Computed properties of Sc2NiZn (Amm2)

Sc2NiZn was derived from Y2NiZn (Amm2) by replacing Y by Sc.

How was it computed?
The DFT code relaxed the cell in r2SCAN, with the DFT code's soft PAW datasets, plane waves to 500 eV, Gaussian smearing of 0.1 eV. A copy was also relaxed with the hybrid HSE06, PBEsol and the machine-learned potential SevenNet-l3i5.

Computing times, on virtual CPUs of a shared AMD EPYC server
Method | k-points | One run
r2SCAN | 9×12×12 | 82 s on 1 CPU
PBEsol | 9×12×12 | 56 s on 1 CPU
r2SCAN+rVV10 | 9×12×12 | 85 s on 2 CPUs
HSE06 | 7×10×10 | 64 s on 6 CPUs
SevenNet-l3i5 | n/a | under 1 s on 1 CPU
One run is the wall time to compute the 4-atom cell from scratch, at fixed geometry with those k-points, plus any analysis of its bands, orbitals and charges, which differs between methods.

The properties listed below are for a state with no moment on Ni. The Fermi velocity is from interpolated bands, which at times puts it 10 to 20% too low. HSE06 tends to make a metal's bands too wide and its moments too large, so a GGA is often nearer to measurement. The density of states is a broadened average over interpolated bands, and can be 20% or more from the value at the Fermi level itself.

Where are the atoms?
The crystal is orthorhombic (Amm2). Its primitive cell in extended XYZ format, in Å:
4
Lattice="4.2485 0 0 0 1.6488 5.0471 0 -1.6488 5.0471" pbc="T T T"
Ni 0 0 2.931
Zn 2.124 0 4.387
Sc 0 0 0.028
Sc 2.124 0 7.239

What does the calculation predict?
Property | r2SCAN | HSE06 | PBEsol | SevenNet-l3i5
Formation energy (eV/atom) | −0.382 | −0.371 | −0.374 | −0.387
Volume per atom (Å³) | 17.68 | 17.93 | 17.19 | 18.52
Bulk modulus (GPa) | n/a | n/a | n/a | 65
Density of states at E_F (states/eV per atom) | 0.80 | 0.59 | 0.87 | n/a
Highest phonon at Γ (cm⁻¹) | 260 | 262 | 261 | 214
Mean Fermi velocity (10⁵ m/s) | 2.7 | 3.1 | 2.5 | n/a

It has no band gap in r2SCAN, and the states at the Fermi level are mainly Sc d. It has none in HSE06 either.

What is known of its stability?
At 0 K, r2SCAN finds no imaginary vibration at the zone centre, though PBEsol finds almost no stiffness against one strain.